Relaxed structures: Mn6GaBi

A uniaxial stress strained Mn6GaBi along [0001]. Positive strain is tensile. The atoms and the rest of the lattice relaxed, so that the only stress is the imposed one.

Mn6GaBi (P-6m2), -0.8% uniaxial strain along [0001], spin-polarized, relaxed in PBE (VASP):
{"group": "P-6m2", "cell": {"a": 5.431, "c": 4.24}, "sites": [["Bi", "1c", "1/3", "2/3", 0], ["Ga", "1b", 0, 0, 0.5], ["Mn", "3j", 0.344, 0.172, 0], ["Mn", "3k", 0.5206, 0.0413, 0.5]]}

Mn6GaBi (P-6m2), +0.8% uniaxial strain along [0001], spin-polarized, relaxed in PBE (VASP):
{"group": "P-6m2", "cell": {"a": 5.406, "c": 4.309}, "sites": [["Bi", "1c", "1/3", "2/3", 0], ["Ga", "1b", 0, 0, 0.5], ["Mn", "3j", 0.3451, 0.1726, 0], ["Mn", "3k", 0.52, 0.0399, 0.5]]}

Mn6GaBi (P-6m2), +1.6% uniaxial strain along [0001], spin-polarized, relaxed in PBE (VASP):
{"group": "P-6m2", "cell": {"a": 5.395, "c": 4.343}, "sites": [["Bi", "1c", "1/3", "2/3", 0], ["Ga", "1b", 0, 0, 0.5], ["Mn", "3j", 0.3457, 0.1728, 0], ["Mn", "3k", 0.5197, 0.0393, 0.5]]}

Mn6GaBi (P-6m2), +1.6% uniaxial strain along [0001], other dimensions held, spin-polarized, relaxed in PBE (VASP):
{"group": "P-6m2", "cell": {"a": 5.418, "c": 4.343}, "sites": [["Bi", "1c", "1/3", "2/3", 0], ["Ga", "1b", 0, 0, 0.5], ["Mn", "3j", 0.3458, 0.1729, 0], ["Mn", "3k", 0.5202, 0.0403, 0.5]]}
